Crystal record: MoNi7 (Fm-3m)

The starting structure is a calculated one from the Alexandria database (agm002167843).

The geometry is from r2SCAN (VASP, 450 eV cutoff) under symmetry constraints. Single-point runs followed with r2SCAN-L (VASP). Values from PBEsol (Quantum ESPRESSO) and the machine-learned potential MACE-MPA-0 follow a separate relaxation.

Computing times, on virtual CPUs of a shared Intel Xeon server
Method | k-points | One run
r2SCAN (VASP) | 9×9×9 | not given
r2SCAN (GPAW) | 9×9×9 | 5.6 min on 8 CPUs
PBEsol (Quantum ESPRESSO) | 9×9×9 | not given
r2SCAN-L (VASP) | 9×9×9 | not given
MACE-MPA-0 | n/a | under 1 s on 1 CPU
PBEsol+DMFT (w2dynamics) | 10×10×10 | not given
One run is the wall time to compute the 8-atom cell from scratch, at fixed geometry with those k-points, plus any analysis of its bands, orbitals and charges, which differs between methods. DMFT's k-points and times are for primitive cells, which can have fewer atoms, and one run covers its bands and all the iterations of its loop.

r2SCAN tends to overstate a metal's moments. r2SCAN-L is an orbital-free form of r2SCAN, which takes the density's Laplacian in place of the kinetic energy density. The density of states is a broadened average over interpolated bands, and can be 20% or more from the value at the Fermi level itself. The spins were started parallel, and another order may lie lower. A review of the runs doubts the density of states from PBEsol (Quantum ESPRESSO) and r2SCAN-L (VASP), as the average over energy may be far from the value at the Fermi level itself, and can even change the other way.

data_MoNi7
_symmetry_space_group_name_H-M 'Fm-3m'
_symmetry_Int_Tables_number 225
_cell_length_a 7.082
_cell_length_b 7.082
_cell_length_c 7.082
_cell_angle_alpha 90
_cell_angle_beta 90
_cell_angle_gamma 90
loop_
_atom_site_label
_atom_site_fract_x
_atom_site_fract_y
_atom_site_fract_z
Ni1 0 0 0.5
Ni2 0 0.25 0.25
Mo1 0 0 0

Property | Method and value
Formation energy (eV/atom) | r2SCAN gives 0.078, PBEsol gives 0.029, MACE-MPA-0 gives 0.033
Spin moment per atom (μB) | r2SCAN gives 0.27, PBEsol gives 0.19, r2SCAN-L gives 0.24
Volume per atom (Å³) | r2SCAN gives 11.10, PBEsol gives 10.95, MACE-MPA-0 gives 11.43
Bulk modulus (GPa) | MACE-MPA-0 gives 221
Density of states at E_F (states/eV per atom) | r2SCAN gives 1.05, PBEsol gives 1.29, r2SCAN-L gives 1.19

It has no band gap in r2SCAN, and the states at the Fermi level are mainly Ni d. Dynamical mean-field theory (PBEsol+DMFT in w2dynamics; U = 3.2 eV and J = 0.53 eV on Mo d; U = 8.5 eV and J = 0.93 eV on Ni d) describes the paramagnet at 600 K. Such results depend on U and J. The paramagnet is a Fermi liquid. It has a mass enhancement of 1.8 and no large unscreened d moment.

At 0 K, MACE-MPA-0 finds no imaginary vibration in a supercell of 64 atoms. In r2SCAN it is unstable against its elements.